Relaxed structures: WMoGe4

Films of WMoGe4 with (010) faces were cut to different thicknesses. Each has the bulk's composition, and bare surfaces. Indices refer to the conventional cell of the ordered crystal (Cmmm). On the tetragonal axes of the simpler crystal in which Mo and W aren't told apart, (010) is of the type {001}. The in-plane lattice was held at the bulk's, and all atoms relaxed.

WMoGe4 (Cmmm), relaxed in r2SCAN+SOC:
{"group": "Cmmm", "cell": {"a": 4.697, "b": 8.186, "c": 4.698}, "sites": [["Ge", "4i", 0, 0.3382, 0], ["Ge", "4j", 0, 0.1622, 0.5], ["Mo", "2c", 0, 0.5, 0.5], ["W", "2a", 0, 0, 0]]}

The (010) surface of WMoGe4 (Cmmm), 4.1 Å film, relaxed in r2SCAN:
6
Lattice="4.6979 0 0 0 4.6967 0 0 0 15.6655" pbc="T T F"
Ge 0 0 6.547
Ge 2.349 2.348 6.539
Mo 2.349 0 7.833
W 0 2.348 7.833
Ge 0 0 9.119
Ge 2.349 2.348 9.126

The (010) surface of WMoGe4 (Cmmm), 4.1 Å film, relaxed in PBEsol:
6
Lattice="4.6686 0 0 0 4.6686 0 0 0 15.6655" pbc="T T F"
Ge 0 0 6.54
Ge 2.334 2.334 6.54
Mo 2.334 0 7.833
W 0 2.334 7.833
Ge 0 0 9.125
Ge 2.334 2.334 9.125

The (010) surface of WMoGe4 (Cmmm), 4.1 Å film, relaxed in r2SCAN+SOC:
6
Lattice="4.6979 0 0 0 4.697 0 0 0 15.6655" pbc="T T F"
Ge 0 0 6.54
Ge 2.349 2.348 6.54
Mo 2.349 0 7.833
W 0 2.348 7.833
Ge 0 0 9.125
Ge 2.349 2.348 9.125

The (010) surface of WMoGe4 (Cmmm), 8.2 Å film, relaxed in r2SCAN:
12
Lattice="4.6983 0 0 0 4.6963 0 0 0 19.76" pbc="T T F"
Ge 0 0 6.53
Ge 2.349 2.348 6.524
Mo 2.349 0 7.897
W 0 2.348 7.88
Ge 0 0 9.16
Ge 2.349 2.348 9.162
Ge 2.349 0 10.598
Ge 0 2.348 10.6
W 0 0 11.88
Mo 2.349 2.348 11.863
Ge 2.349 0 13.236
Ge 0 2.348 13.23

The (010) surface of WMoGe4 (Cmmm), 8.2 Å film, relaxed in PBEsol:
12
Lattice="4.669 0 0 0 4.6682 0 0 0 19.76" pbc="T T F"
Ge 0 0 6.514
Ge 2.334 2.334 6.508
Mo 2.334 0 7.894
W 0 2.334 7.877
Ge 0 0 9.157
Ge 2.334 2.334 9.161
Ge 2.334 0 10.599
Ge 0 2.334 10.603
W 0 0 11.883
Mo 2.334 2.334 11.866
Ge 0 2.334 13.246
Ge 2.334 0 13.252

The (010) surface of WMoGe4 (Cmmm), 8.2 Å film, relaxed in r2SCAN+SOC:
12
Lattice="4.6983 0 0 0 4.6966 0 0 0 19.76" pbc="T T F"
Ge 0 0 6.525
Ge 2.349 2.348 6.521
Mo 2.349 0 7.894
W 0 2.348 7.879
Ge 0 0 9.158
Ge 2.349 2.348 9.162
Ge 2.349 0 10.598
Ge 0 2.348 10.602
W 0 0 11.881
Mo 2.349 2.348 11.866
Ge 2.349 0 13.239
Ge 0 2.348 13.235

The (010) surface of WMoGe4 (Cmmm), 12.3 Å film, relaxed in r2SCAN:
18
Lattice="4.6983 0 0 0 4.6963 0 0 0 23.8544" pbc="T T F"
Ge 0 0 6.49
Ge 2.349 2.348 6.523
Mo 2.349 0 7.881
W 0 2.348 7.871
Ge 0 0 9.135
Ge 2.349 2.348 9.15
Ge 2.349 0 10.593
Ge 0 2.348 10.595
W 0 0 11.927
Mo 2.349 2.348 11.927
Ge 2.349 0 13.262
Ge 0 2.348 13.259
Ge 0 0 14.719
Ge 2.349 2.348 14.704
Mo 2.349 0 15.973
W 0 2.348 15.983
Ge 2.349 2.348 17.332
Ge 0 0 17.364

The (010) surface of WMoGe4 (Cmmm), 12.3 Å film, relaxed in PBEsol:
18
Lattice="4.669 0 0 0 4.6682 0 0 0 23.8544" pbc="T T F"
Ge 0 0 6.463
Ge 2.334 2.334 6.506
Mo 2.334 0 7.874
W 0 2.334 7.857
Ge 0 0 9.128
Ge 2.334 2.334 9.146
Ge 2.334 0 10.584
Ge 0 2.334 10.587
W 0 0 11.927
Mo 2.334 2.334 11.927
Ge 2.334 0 13.27
Ge 0 2.334 13.267
Ge 0 0 14.727
Ge 2.334 2.334 14.708
Mo 2.334 0 15.98
W 0 2.334 15.998
Ge 2.334 2.334 17.349
Ge 0 0 17.391

The (010) surface of WMoGe4 (Cmmm), 12.3 Å film, relaxed in r2SCAN+SOC:
18
Lattice="4.6983 0 0 0 4.6966 0 0 0 23.8544" pbc="T T F"
Ge 0 0 6.484
Ge 2.349 2.348 6.521
Mo 2.349 0 7.88
W 0 2.348 7.869
Ge 0 0 9.133
Ge 2.349 2.348 9.15
Ge 2.349 0 10.592
Ge 0 2.348 10.594
W 0 0 11.927
Mo 2.349 2.348 11.927
Ge 2.349 0 13.263
Ge 0 2.348 13.261
Ge 0 0 14.721
Ge 2.349 2.348 14.704
Mo 2.349 0 15.974
W 0 2.348 15.985
Ge 2.349 2.348 17.334
Ge 0 0 17.37

The (010) surface of WMoGe4 (Cmmm), 16.4 Å film, relaxed in r2SCAN:
24
Lattice="4.6983 0 0 0 4.6963 0 0 0 27.9489" pbc="T T F"
Ge 0 0 6.497
Ge 2.349 2.348 6.52
Mo 2.349 0 7.883
W 0 2.348 7.877
Ge 0 0 9.136
Ge 2.349 2.348 9.15
Ge 2.349 0 10.59
Ge 0 2.348 10.593
W 0 0 11.92
Mo 2.349 2.348 11.926
Ge 2.349 0 13.248
Ge 0 2.348 13.245
Ge 0 0 14.704
Ge 2.349 2.348 14.701
Mo 2.349 0 16.023
W 0 2.348 16.029
Ge 0 0 17.356
Ge 2.349 2.348 17.359
Ge 2.349 0 18.799
Ge 0 2.348 18.813
W 0 0 20.072
Mo 2.349 2.348 20.066
Ge 2.349 0 21.429
Ge 0 2.348 21.452

The (010) surface of WMoGe4 (Cmmm), 16.4 Å film, relaxed in PBEsol:
24
Lattice="4.669 0 0 0 4.6682 0 0 0 27.9489" pbc="T T F"
Ge 0 0 6.475
Ge 2.334 2.334 6.499
Mo 2.334 0 7.875
W 0 2.334 7.864
Ge 0 0 9.128
Ge 2.334 2.334 9.143
Ge 2.334 0 10.582
Ge 0 2.334 10.586
W 0 0 11.916
Mo 2.334 2.334 11.925
Ge 2.334 0 13.254
Ge 0 2.334 13.25
Ge 0 0 14.698
Ge 2.334 2.334 14.695
Mo 2.334 0 16.024
W 0 2.334 16.033
Ge 0 0 17.363
Ge 2.334 2.334 17.367
Ge 2.334 0 18.806
Ge 0 2.334 18.821
W 0 0 20.085
Mo 2.334 2.334 20.074
Ge 2.334 0 21.45
Ge 0 2.334 21.474

The (010) surface of WMoGe4 (Cmmm), 16.4 Å film, relaxed in r2SCAN+SOC:
24
Lattice="4.6983 0 0 0 4.6966 0 0 0 27.9489" pbc="T T F"
Ge 0 0 6.489
Ge 2.349 2.348 6.516
Mo 2.349 0 7.882
W 0 2.348 7.873
Ge 0 0 9.133
Ge 2.349 2.348 9.149
Ge 2.349 0 10.588
Ge 0 2.348 10.592
W 0 0 11.92
Mo 2.349 2.348 11.927
Ge 2.349 0 13.249
Ge 0 2.348 13.246
Ge 0 0 14.703
Ge 2.349 2.348 14.7
Mo 2.349 0 16.022
W 0 2.348 16.029
Ge 0 0 17.357
Ge 2.349 2.348 17.36
Ge 2.349 0 18.8
Ge 0 2.348 18.816
W 0 0 20.076
Mo 2.349 2.348 20.067
Ge 2.349 0 21.433
Ge 0 2.348 21.459
